Relaxed structures: HfTiGe2Si2

In HfTiGe2Si2, every Hf atom was replaced by V or Zr. Each began in the structure of HfTiGe2Si2, and the atoms and the lattice relaxed within its symmetry.

ZrTiGe2Si2 (F222), relaxed in PBEsol (GPAW) (doubtful):
{"group": "F222", "cell": {"a": 5.012, "b": 8.573, "c": 8.858}, "sites": [["Ge", "8i", 0.25, 0.0889, 0.25], ["Si", "8f", 0, 0.1634, 0], ["Ti", "4d", 0.25, 0.25, 0.75], ["Zr", "4b", 0, 0, 0.5]]}

VTiGe2Si2 (F222), held on the lattice of HfTiGe2Si2, relaxed in PBEsol (GPAW):
{"group": "F222", "cell": {"a": 4.99, "b": 8.542, "c": 8.831}, "sites": [["Ge", "8i", 0.25, 0.0862, 0.25], ["Si", "8f", 0, 0.1664, 0], ["Ti", "4d", 0.25, 0.25, 0.75], ["V", "4b", 0, 0, 0.5]]}
